Relaxed structures: CdZn4S2Te3

One point defect at a time was put into CdZn4S2Te3: S vacancy (next to 4 Zn); Zn vacancy (site 1 of 4). The perfect cell has 30 atoms. Its lattice was held, and the atoms relaxed.

CdZn4S2Te3 (Cm), relaxed in r2SCAN:
{"group": "Cm", "cell": {"a": 7.271, "b": 4.198, "c": 17.252, "beta": 98.08}, "sites": [["Cd", "2a", 0.4047, 0.5, 0.7145], ["S", "2a", 0.0488, 0, 0.1458], ["S", "2a", 0.2543, 0, 0.7633], ["Te", "2a", 0.1516, 0.5, 0.9552], ["Te", "2a", 0.3499, 0.5, 0.549], ["Te", "2a", 0.4461, 0, 0.3388], ["Zn", "2a", 0.0938, 0, 0.2821], ["Zn", "2a", 0.2034, 0.5, 0.1096], ["Zn", "2a", 0.2996, 0, 0.8992], ["Zn", "2a", 0.4978, 0, 0.4926]]}

CdZn4S2Te3 (Cm), relaxed in PBEsol:
{"group": "Cm", "cell": {"a": 7.212, "b": 4.164, "c": 17.124, "beta": 98.07}, "sites": [["Cd", "2a", 0.4047, 0.5, 0.7144], ["S", "2a", 0.0488, 0, 0.1454], ["S", "2a", 0.2542, 0, 0.7628], ["Te", "2a", 0.1516, 0.5, 0.9553], ["Te", "2a", 0.3501, 0.5, 0.5493], ["Te", "2a", 0.4459, 0, 0.3391], ["Zn", "2a", 0.0936, 0, 0.282], ["Zn", "2a", 0.2036, 0.5, 0.1099], ["Zn", "2a", 0.2995, 0, 0.8989], ["Zn", "2a", 0.4979, 0, 0.4927]]}

CdZn4S2Te3 (Cm), relaxed in r2SCAN+D3(BJ):
{"group": "Cm", "cell": {"a": 7.227, "b": 4.173, "c": 17.157, "beta": 98.07}, "sites": [["Cd", "2a", 0.0953, 0, 0.2856], ["S", "2a", 0.2457, 0.5, 0.2368], ["S", "2a", 0.4513, 0.5, 0.8545], ["Te", "2a", 0.054, 0.5, 0.6612], ["Te", "2a", 0.15, 0, 0.4509], ["Te", "2a", 0.3483, 0, 0.0445], ["Zn", "2a", 0.0022, 0.5, 0.5075], ["Zn", "2a", 0.2004, 0.5, 0.1008], ["Zn", "2a", 0.2965, 0, 0.8901], ["Zn", "2a", 0.4062, 0.5, 0.718]]}

A neutral S vacancy (next to 4 Zn) in CdZn4S2Te3 (Cm), 30-atom cell, relaxed in r2SCAN:
29
Lattice="0 -7.2706 0 6.2965 3.6353 0 -2.0988 1.2118 17.0809" pbc="T T T"
Te 4.053 -4.767 0.53
Te -0.082 -4.79 0.763
Te 2.006 -1.174 0.763
Zn -0.192 -2.316 1.637
Zn 4.128 -2.435 1.709
Zn 2.071 1.273 1.709
S -0.04 -2.403 3.971
S 4.157 -2.407 4.023
S 2.062 1.235 4.023
Cd 2.063 -3.618 4.893
Cd -0.042 0.001 4.879
Cd 4.173 0.031 4.879
Te 2.28 -3.743 7.725
Te 0.094 -0.08 7.709
Te 4.311 -0.046 7.709
Zn 0.133 -4.904 8.627
Zn 2.211 -1.303 8.627
Zn 4.381 2.314 8.868
Te 0.185 -4.9 11.244
Te 2.234 -1.351 11.244
Te 4.523 2.232 11.549
Zn 4.38 -2.49 12.152
Zn 2.244 1.083 12.152
Zn 0.444 -2.683 12.718
S 4.162 -2.32 14.506
S 1.988 1.186 14.506
Zn 1.625 -3.365 14.788
Zn 3.474 -0.32 15.369
Zn -0.088 0.782 15.369

A neutral S vacancy (next to 4 Zn) in CdZn4S2Te3 (Cm), 30-atom cell, relaxed in PBEsol:
29
Lattice="0 -7.2117 0 6.2455 3.6058 0 -2.0818 1.202 16.9544" pbc="T T T"
Te 4.025 -4.731 0.514
Te -0.071 -4.752 0.759
Te 1.995 -1.172 0.759
Zn -0.19 -2.297 1.632
Zn 4.105 -2.42 1.697
Zn 2.064 1.256 1.697
S -0.032 -2.389 3.951
S 4.129 -2.39 3.999
S 2.049 1.221 3.999
Cd -0.037 -0.002 4.842
Cd 4.144 0.028 4.842
Cd 2.055 -3.593 4.858
Te 0.084 -0.074 7.647
Te 4.267 -0.041 7.647
Te 2.262 -3.713 7.666
Zn 0.124 -4.857 8.56
Zn 2.184 -1.289 8.56
Zn 4.343 2.297 8.807
Te 0.177 -4.845 11.16
Te 2.199 -1.341 11.16
Te 4.496 2.209 11.466
Zn 4.338 -2.469 12.056
Zn 2.222 1.079 12.056
Zn 0.432 -2.656 12.644
S 4.098 -2.318 14.396
S 1.972 1.211 14.396
Zn 1.653 -3.361 14.672
Zn 3.437 -0.313 15.253
Zn -0.095 0.781 15.253

A neutral S vacancy (next to 4 Zn) in CdZn4S2Te3 (Cm), 30-atom cell, relaxed in r2SCAN+D3(BJ):
29
Lattice="0 -7.2272 0 6.259 3.6136 0 -2.0863 1.2045 16.9874" pbc="T T T"
Te 4.037 -4.743 0.519
Te -0.068 -4.763 0.748
Te 2.002 -1.178 0.748
Zn -0.183 -2.307 1.626
Zn 4.116 -2.423 1.694
Zn 2.067 1.256 1.694
S -0.037 -2.391 3.949
S 4.135 -2.394 3.998
S 2.051 1.225 3.998
Cd 2.052 -3.597 4.868
Cd -0.04 0.001 4.855
Cd 4.149 0.03 4.855
Te 2.272 -3.724 7.683
Te 0.093 -0.079 7.667
Te 4.285 -0.046 7.667
Zn 0.132 -4.872 8.585
Zn 2.197 -1.297 8.585
Zn 4.358 2.299 8.828
Te 0.176 -4.853 11.188
Te 2.202 -1.344 11.188
Te 4.496 2.219 11.492
Zn 4.345 -2.47 12.08
Zn 2.223 1.081 12.08
Zn 0.417 -2.653 12.686
S 4.118 -2.321 14.425
S 1.98 1.203 14.425
Zn 1.615 -3.344 14.725
Zn 3.467 -0.306 15.268
Zn -0.09 0.76 15.268

A neutral Zn vacancy (site 1 of 4) in CdZn4S2Te3 (Cm), 30-atom cell, relaxed in r2SCAN:
29
Lattice="0 -7.2706 0 6.2965 3.6353 0 -2.0988 1.2118 17.0809" pbc="T T T"
Te 2.094 -1.209 0.527
Te -0.002 -4.846 0.776
Te 4.196 2.425 0.776
Zn 0.082 -2.377 1.701
Zn 4.115 -2.376 1.699
Zn 2.1 1.117 1.701
S 0.006 -2.417 4.044
S 4.178 -2.412 4.042
S 2.096 1.203 4.044
Cd -0.013 0.008 4.836
Cd 2.094 -3.641 4.856
Cd 4.2 0.007 4.856
Te 2.101 -3.64 7.71
Te 0.001 -0.001 7.687
Te 4.203 0 7.71
Zn 0.003 -4.858 8.694
Zn 2.095 -1.21 8.687
Zn 4.209 2.426 8.694
Te 0.005 -4.879 11.306
Te 2.077 -1.199 11.302
Te 4.228 2.435 11.306
Zn 0.007 -2.443 12.393
Zn 4.191 -2.419 12.393
Zn 2.119 1.216 12.393
S -0.001 -2.702 14.614
S 3.946 -2.278 14.612
S 2.339 1.351 14.614
Zn 2.096 -3.637 15.114
Zn 4.198 0.003 15.114

A neutral Zn vacancy (site 1 of 4) in CdZn4S2Te3 (Cm), 30-atom cell, relaxed in PBEsol:
29
Lattice="0 -7.2117 0 6.2455 3.6058 0 -2.0818 1.202 16.9544" pbc="T T T"
Te 2.078 -1.199 0.473
Te -0.001 -4.807 0.764
Te 4.163 2.405 0.764
Zn 0.092 -2.352 1.681
Zn 4.072 -2.351 1.679
Zn 2.083 1.096 1.681
S 0.008 -2.396 4.01
S 4.143 -2.392 4.009
S 2.079 1.191 4.01
Cd 2.077 -3.613 4.818
Cd -0.014 0.008 4.8
Cd 4.168 0.008 4.818
Te 2.084 -3.611 7.647
Te 0 0 7.624
Te 4.169 0.001 7.647
Zn 0.003 -4.819 8.632
Zn 2.079 -1.2 8.624
Zn 4.175 2.407 8.632
Te 0.005 -4.838 11.228
Te 2.061 -1.19 11.222
Te 4.192 2.415 11.228
Zn 0.007 -2.425 12.311
Zn 4.155 -2.399 12.31
Zn 2.104 1.207 12.311
S -0.001 -2.65 14.53
S 3.939 -2.274 14.527
S 2.294 1.326 14.53
Zn 2.079 -3.608 14.999
Zn 4.164 0.004 14.999

A neutral Zn vacancy (site 1 of 4) in CdZn4S2Te3 (Cm), 30-atom cell, relaxed in r2SCAN+D3(BJ):
29
Lattice="0 -7.2272 0 6.259 3.6136 0 -2.0863 1.2045 16.9874" pbc="T T T"
Te 2.082 -1.202 0.472
Te -0.002 -4.817 0.772
Te 4.17 2.41 0.772
Zn 0.094 -2.355 1.68
Zn 4.08 -2.356 1.678
Zn 2.087 1.097 1.68
S 0.009 -2.399 4.013
S 4.148 -2.395 4.012
S 2.082 1.191 4.013
Cd 2.08 -3.624 4.827
Cd -0.018 0.011 4.809
Cd 4.178 0.01 4.827
Te 0.001 -0.001 7.643
Te 2.089 -3.619 7.664
Te 4.179 0 7.664
Zn 2.084 -1.203 8.642
Zn 0.004 -4.829 8.651
Zn 4.184 2.411 8.651
Te 2.07 -1.195 11.244
Te 0.005 -4.846 11.25
Te 4.199 2.418 11.25
Zn 0.008 -2.423 12.335
Zn 4.172 -2.409 12.336
Zn 2.102 1.205 12.335
S -0.001 -2.656 14.553
S 3.947 -2.279 14.551
S 2.3 1.329 14.553
Zn 2.083 -3.616 15.035
Zn 4.173 0.004 15.035
